Crystal record: Co6Fe3AlIn2 (Immm)

This crystal was built from Co2FeAl (Fm-3m) by replacing 66.7% of the Al by In in an ordered pattern.

How was it computed?
The DFT code relaxed the cell in r2SCAN, with the DFT code's soft PAW datasets, plane waves to 500 eV, Gaussian smearing of 0.1 eV. A copy was also relaxed with PBEsol.

Computing times, on virtual CPUs of a shared AMD EPYC server
Method | k-points | One run
r2SCAN | 8×8×8 | 2.7 min on 2 CPUs
PBEsol | 8×8×8 | 1.8 min on 2 CPUs
r2SCAN+rVV10 | 8×8×8 | 88 s on 2 CPUs
PBEsol+DMFT (w2dynamics) | 8×8×8 | not given
One run is the wall time to compute the 12-atom cell from scratch, at fixed geometry with those k-points, plus any analysis of its bands, orbitals and charges, which differs between methods. DMFT's k-points and times are for primitive cells, which can have fewer atoms, and one run covers its bands and all the iterations of its loop.

Bulk Co6Fe3AlIn2 was computed with parallel spins. At its relaxed geometry under PBEsol, one antiparallel start ends about 70 meV per magnetic atom higher, and no other order was tried.

Where are the atoms?
The crystal is orthorhombic (Immm). Its primitive cell in extended XYZ format, in Å:
12
Lattice="2.9163 -2.9163 0 0 0 -5.8751 5.844 2.9276 -2.9375" pbc="T T T"
Al 5.84 0.008 -2.938
In 2.917 -2.916 -2.938
In 2.92 0.003 -5.875
Fe 5.82 2.904 -2.938
Fe 2.944 0.027 -2.938
Fe 5.84 0.008 -5.875
Co 4.435 -1.398 -4.353
Co 4.382 1.466 -7.43
Co 7.245 1.413 -4.353
Co 7.245 1.413 -7.397
Co 4.435 -1.398 -1.522
Co 4.382 1.466 -4.32

What does the calculation predict?
Property | Method and value
Formation energy (eV/atom) | r2SCAN gives −0.113, PBEsol gives −0.062
Spin moment per atom (μB) | r2SCAN gives 1.34, PBEsol gives 1.26
Volume per atom (Å³) | r2SCAN gives 12.52, PBEsol gives 12.21
Bulk modulus (GPa) | r2SCAN gives 170, PBEsol gives 193

It has no band gap in r2SCAN, and the states at the Fermi level are mainly Co d. Dynamical mean-field theory (PBEsol+DMFT in w2dynamics; U = 7.3 eV and J = 0.88 eV on Co d; U = 6.6 eV and J = 0.82 eV on Fe d) describes the paramagnet at 600 K. Such results depend on U and J. The paramagnet is a bad metal, in which d electrons of Fe scatter too strongly to form quasiparticles, so it has no mass enhancement. It has unscreened d moments of up to 2.6 μB.

What is known of its stability?
At 0 K, PBEsol finds no imaginary vibration at the zone centre. Its r2SCAN energy of mixing from Co2FeAl and Co2FeIn in the Fm-3m structure is +9 meV/atom.